Orthorhombic Ag2CuIn from first principles

The starting structure is a calculated one from the Alexandria database (agm003167144).

Structure relaxed by r2SCAN in our DFT code. Relaxed separately: PBEsol (our DFT code).

Computing times, on virtual CPUs of a shared Intel Xeon server
Method | k-points | One run
r2SCAN (our DFT code) | 12×12×12 | 3.2 min on 1 CPU
PBEsol (our DFT code) | 12×12×12 | 2.4 min on 1 CPU
rSCAN (VASP) | 12×12×12 | not given
MS-PBEl (VASP) | 12×12×12 | not given
HSE06 (our DFT code) | 10×10×10 | 2.1 min on 8 CPUs
HSE12s (our DFT code) | 10×10×10 | 98 s on 8 CPUs
One run is the wall time to compute the 4-atom cell from scratch, at fixed geometry with those k-points, plus any analysis of its bands, orbitals and charges, which differs between methods.

The plasma energy is the unscreened one, from the bands' slopes on the Fermi surface, which was sampled on a fine grid of its own, and not on the k-mesh. It is not the plasmon's energy, which is shifted by transitions between bands. Among metals that have been measured, Drude fits to optical data mostly come within 10% of such values for simple and noble metals. They are up to about 40% lower for transition metals and their compounds, and lower still for strongly correlated ones. The mean over directions is a root mean square. The resistivity is only the part that phonons cause in a perfect, ordered crystal, by the Boltzmann equation with harmonic phonons and no thermal expansion. In tests, half of 74 compounds measured 1.1 to 2 times r2SCAN's value, or 1.2 to 2.1 times PBEsol's, in part from their defects. A quarter measured more, carbides often several times as much, and a few about a third less than was computed. The mean over directions is the inverse of the mean conductivity, and is near a polycrystal's value.

Orthorhombic, Imm2 (No. 44), with a = 4.031 Å, b = 4.186 Å, c = 8.008 Å
Cu 2a (0, 0, 0.499)
Ag 2a (0, 0, 0.000), 2b (1/2, 0, 0.253)
In 2b (0, 1/2, 0.247)

Property | Method and value
Formation energy (eV/atom) | r2SCAN gives 0.029, PBEsol gives 0.009
Volume per atom (Å³) | r2SCAN gives 16.89, PBEsol gives 16.42
Resistivity from phonons at 300 K (mean over directions), in μΩ cm | r2SCAN gives 6.07, PBEsol gives 5.67
Drude plasma energy (mean over directions), in eV | r2SCAN gives 8.80, PBEsol gives 8.64

It has no band gap in r2SCAN. It has none in HSE06 or HSE12s either.

At 0 K, r2SCAN finds no imaginary vibration in a supercell of 500 atoms. The machine-learned potential PET-OMat-S relaxes the crystal into a higher symmetry, or very nearly so. In r2SCAN it is unstable against its elements.